Relaxed structures: ScO

Films of ScO were cut with (10-10) or (11-20) faces. Each has the bulk's composition, and bare surfaces. The in-plane lattice was held at the bulk's, and all atoms relaxed.

ScO (R-3m), relaxed in r2SCAN:
{"group": "R-3m", "cell": {"a": 3.292, "c": 18.183}, "sites": [["O", "6c", 0, 0, 0.1118], ["Sc", "3a", 0, 0, 0], ["Sc", "3b", 0, 0, 0.5]]}

ScO (R-3m), relaxed in PBEsol:
{"group": "R-3m", "cell": {"a": 3.279, "c": 17.993}, "sites": [["O", "6c", 0, 0, 0.1117], ["Sc", "3a", 0, 0, 0], ["Sc", "3b", 0, 0, 0.5]]}

ScO (R-3m), relaxed in r2SCAN+D3(BJ):
{"group": "R-3m", "cell": {"a": 3.277, "c": 18.152}, "sites": [["O", "6c", 0, 0, 0.1117], ["Sc", "3a", 0, 0, 0], ["Sc", "3b", 0, 0, 0.5]]}

The (10-10) surface of ScO (R-3m), 9.5 Å film, relaxed in r2SCAN:
40
Lattice="3.292 0 0 0 18.1835 0 0 0 21.5161" pbc="T T F"
Sc 1.646 5.742 5.996
O 1.646 3.818 6.196
Sc 1.646 15.062 6.676
Sc 0 3.136 7.219
O 0 14.008 7.287
Sc 0 11.903 7.604
O 1.646 6.904 7.738
O 0 9.906 7.853
O 1.646 1.989 8.155
Sc 1.646 18.122 8.177
O 1.646 16.019 8.379
Sc 0 6.167 8.639
Sc 1.646 8.973 8.684
O 0 4.171 9.067
Sc 0 14.999 9.392
O 0 7.871 9.771
Sc 1.646 3.02 10.036
Sc 1.646 12.086 10.423
O 1.646 14.138 10.377
O 1.646 10.003 10.518
O 0 2.119 10.998
Sc 0 0.037 11.093
O 0 16.168 11.139
Sc 0 9.103 11.48
O 1.646 4.252 11.745
Sc 1.646 15.306 12.124
O 1.646 7.951 12.449
Sc 0 3.149 12.832
Sc 1.646 5.956 12.877
O 0 14.286 13.137
Sc 0 12.184 13.339
O 0 10.134 13.361
O 1.646 2.216 13.663
O 0 5.219 13.778
Sc 1.646 0.219 13.913
O 1.646 16.298 14.229
Sc 1.646 8.986 14.298
Sc 0 15.244 14.841
O 0 8.304 15.32
Sc 0 6.38 15.52

The (10-10) surface of ScO (R-3m), 9.5 Å film, relaxed in PBEsol:
40
Lattice="3.2788 0 0 0 17.9929 0 0 0 21.5161" pbc="T T F"
Sc 1.639 5.671 6.027
O 1.639 3.767 6.212
Sc 1.639 14.859 6.688
Sc 0 3.088 7.245
O 0 13.85 7.322
Sc 0 11.777 7.622
O 1.639 6.828 7.738
O 0 9.8 7.847
O 1.639 1.958 8.168
Sc 1.639 17.926 8.21
O 1.639 15.858 8.371
Sc 0 6.101 8.651
Sc 1.639 8.886 8.691
O 0 4.119 9.077
Sc 0 14.872 9.389
O 0 7.789 9.774
Sc 1.639 2.975 10.044
Sc 1.639 11.966 10.432
O 1.639 13.991 10.362
O 1.639 9.909 10.514
O 0 2.086 11.002
Sc 0 0.029 11.084
O 0 15.998 11.154
Sc 0 9.02 11.472
O 1.639 4.207 11.743
Sc 1.639 15.116 12.127
O 1.639 7.876 12.439
Sc 0 3.109 12.825
Sc 1.639 5.895 12.865
O 0 14.13 13.146
O 0 10.037 13.348
Sc 0 12.062 13.306
O 1.639 2.195 13.669
O 0 5.167 13.778
Sc 1.639 0.219 13.894
O 1.639 16.138 14.194
Sc 1.639 8.907 14.271
Sc 0 15.129 14.828
O 0 8.228 15.304
Sc 0 6.324 15.49

The (10-10) surface of ScO (R-3m), 9.5 Å film, relaxed in r2SCAN+D3(BJ):
40
Lattice="3.2771 0 0 0 18.1519 0 0 0 21.5161" pbc="T T F"
Sc 1.639 5.742 6.01
O 1.639 3.816 6.19
Sc 1.639 15.051 6.681
Sc 0 3.13 7.214
O 0 13.979 7.29
Sc 0 11.881 7.62
O 1.639 6.893 7.756
O 0 9.884 7.865
O 1.639 1.982 8.143
Sc 1.639 18.087 8.181
O 1.639 15.988 8.393
Sc 0 6.149 8.66
Sc 1.639 8.949 8.698
O 0 4.155 9.065
Sc 0 14.956 9.396
O 0 7.849 9.792
Sc 1.639 3.007 10.027
Sc 1.639 12.062 10.43
O 1.639 14.108 10.389
O 1.639 9.986 10.522
O 0 2.115 10.994
Sc 0 0.04 11.087
O 0 16.145 11.127
Sc 0 9.094 11.49
O 1.639 4.252 11.724
Sc 1.639 15.297 12.12
O 1.639 7.947 12.451
Sc 0 3.153 12.818
Sc 1.639 5.952 12.856
O 0 14.265 13.123
Sc 0 12.166 13.335
O 0 10.12 13.373
O 1.639 2.218 13.652
O 0 5.209 13.76
Sc 1.639 0.22 13.896
O 1.639 16.274 14.226
Sc 1.639 8.971 14.303
Sc 0 15.202 14.835
O 0 8.285 15.327
Sc 0 6.359 15.506

The (11-20) surface of ScO (R-3m), 13.1 Å film, relaxed in r2SCAN:
32
Lattice="6.3522 0.0107 0 -1.7153 5.4378 0 0 0 24.4725" pbc="T T F"
Sc -0.858 2.719 6.444
O 3.643 1.967 6.5
O 0.994 3.482 6.5
Sc 3.176 0.005 6.705
Sc 2.318 2.724 7.986
Sc 0 0 8.166
O 1.933 0.609 8.152
O 2.704 4.84 8.152
Sc -0.858 2.719 9.695
Sc 3.176 0.005 9.844
O 3.552 2.114 9.753
O 1.085 3.335 9.753
Sc 0 0 11.42
O 1.934 0.609 11.441
Sc 2.318 2.724 11.358
O 2.703 4.839 11.441
O 3.56 2.12 13.031
O 1.077 3.328 13.031
Sc 3.176 0.005 13.114
Sc -0.858 2.719 13.052
Sc 2.318 2.724 14.628
O 1.942 0.616 14.72
O 2.695 4.832 14.72
Sc 0 0 14.777
O 3.561 2.121 16.321
Sc -0.858 2.719 16.306
O 1.076 3.327 16.321
Sc 3.176 0.005 16.486
Sc 2.318 2.724 17.767
Sc 0 0 18.029
O 1.852 0.763 17.973
O 2.785 4.686 17.973

The (11-20) surface of ScO (R-3m), 13.1 Å film, relaxed in PBEsol:
32
Lattice="6.2893 -0.0011 0 -1.7084 5.416 0 0 0 24.4725" pbc="T T F"
O 3.599 1.952 6.501
Sc -0.854 2.708 6.485
O 0.982 3.463 6.501
Sc 3.145 -0.001 6.729
Sc 2.29 2.707 7.999
Sc 0 0 8.202
O 1.912 0.603 8.169
O 2.669 4.812 8.169
Sc -0.854 2.708 9.71
O 3.513 2.098 9.758
O 1.068 3.317 9.758
Sc 3.145 -0.001 9.855
Sc 0 0 11.427
O 1.914 0.603 11.446
Sc 2.29 2.707 11.36
O 2.667 4.812 11.446
O 3.521 2.104 13.027
Sc -0.854 2.708 13.045
O 1.06 3.311 13.027
Sc 3.145 -0.001 13.113
Sc 2.29 2.707 14.618
O 1.922 0.609 14.715
O 2.659 4.806 14.715
Sc 0 0 14.763
O 3.523 2.104 16.303
Sc -0.854 2.708 16.271
O 1.058 3.311 16.303
Sc 3.145 -0.001 16.474
Sc 2.29 2.707 17.743
Sc 0 0 17.988
O 1.836 0.755 17.971
O 2.745 4.66 17.971

The (11-20) surface of ScO (R-3m), 13.1 Å film, relaxed in r2SCAN+D3(BJ):
32
Lattice="6.3395 0.0158 0 -1.7075 5.4132 0 0 0 24.4725" pbc="T T F"
O 3.635 1.966 6.51
Sc -0.854 2.707 6.46
O 0.997 3.463 6.51
Sc 3.17 0.008 6.713
Sc 2.316 2.714 8.002
Sc 0 0 8.182
O 1.93 0.607 8.164
O 2.702 4.822 8.164
Sc -0.854 2.707 9.707
Sc 3.17 0.008 9.849
O 3.547 2.109 9.76
O 1.085 3.32 9.76
Sc 0 0 11.425
O 1.93 0.608 11.444
Sc 2.316 2.714 11.363
O 2.702 4.821 11.444
O 3.556 2.114 13.028
Sc -0.854 2.707 13.047
O 1.076 3.315 13.028
Sc 3.17 0.008 13.109
Sc 2.316 2.714 14.623
O 1.938 0.614 14.713
O 2.694 4.815 14.713
Sc 0 0 14.765
O 3.556 2.116 16.308
Sc -0.854 2.707 16.291
O 1.076 3.313 16.308
Sc 3.17 0.008 16.471
Sc 2.316 2.714 17.759
Sc 0 0 18.012
O 1.851 0.757 17.962
O 2.781 4.672 17.962
